Relaxed structures: Ge2SbAlTe5

One point defect at a time was put into Ge2SbAlTe5: Te vacancy (next to 3 Ge and 3 Sb); Li interstitial. The perfect cell has 36 atoms. Its lattice was held, and the atoms relaxed.

A neutral Te vacancy (next to 3 Ge and 3 Sb) in Ge2SbAlTe5 (P3m1), 36-atom cell, relaxed in rVV10:
{"group": "P3m1", "cell": {"a": 8.507, "c": 17.103}, "sites": [["Al", "1c", "2/3", "1/3", 0.6843], ["Al", "3d", 0.1634, 0.3268, 0.6755], ["Ge", "1a", 0, 0, 0.9025], ["Ge", "1b", "1/3", "2/3", 0.1143], ["Ge", "3d", 0.0107, 0.5053, 0.8867], ["Ge", "3d", 0.3413, 0.1707, 0.0961], ["Sb", "1c", "2/3", "1/3", 0.3324], ["Sb", "3d", 0.1559, 0.3119, 0.321], ["Te", "1a", 0, 0, 0.5949], ["Te", "1b", "1/3", "2/3", 0.4096], ["Te", "1b", "1/3", "2/3", 0.7889], ["Te", "1c", "2/3", "1/3", 0.0035], ["Te", "3d", 0.1662, 0.3325, 0.9944], ["Te", "3d", 0.3313, 0.1657, 0.4299], ["Te", "3d", 0.3368, 0.1684, 0.7848], ["Te", "3d", 0.5007, 0.0015, 0.2022], ["Te", "3d", 0.5008, 0.0016, 0.6002]]}

A neutral Li interstitial in Ge2SbAlTe5 (P3m1), 36-atom cell, relaxed in rVV10:
{"group": "P3m1", "cell": {"a": 8.507, "c": 17.103}, "sites": [["Al", "1b", "1/3", "2/3", 0.6933], ["Al", "3d", 0.3372, 0.1686, 0.6826], ["Ge", "1a", 0, 0, 0.0972], ["Ge", "1c", "2/3", "1/3", 0.8957], ["Ge", "3d", 0.167, 0.3339, 0.8931], ["Ge", "3d", 0.5013, 0.0026, 0.0989], ["Li", "1b", "1/3", "2/3", 0.5184], ["Sb", "1b", "1/3", "2/3", 0.3173], ["Sb", "3d", 0.3275, 0.1638, 0.3211], ["Te", "1a", 0, 0, 0.4258], ["Te", "1a", 0, 0, 0.7834], ["Te", "1b", "1/3", "2/3", 0.9913], ["Te", "1c", "2/3", "1/3", 0.1973], ["Te", "1c", "2/3", "1/3", 0.6007], ["Te", "3d", 0.1666, 0.3333, 0.1969], ["Te", "3d", 0.1666, 0.3333, 0.6034], ["Te", "3d", 0.3325, 0.1662, 0.9928], ["Te", "3d", 0.5009, 0.0018, 0.787], ["Te", "3d", 0.5018, 0.0036, 0.4219]]}
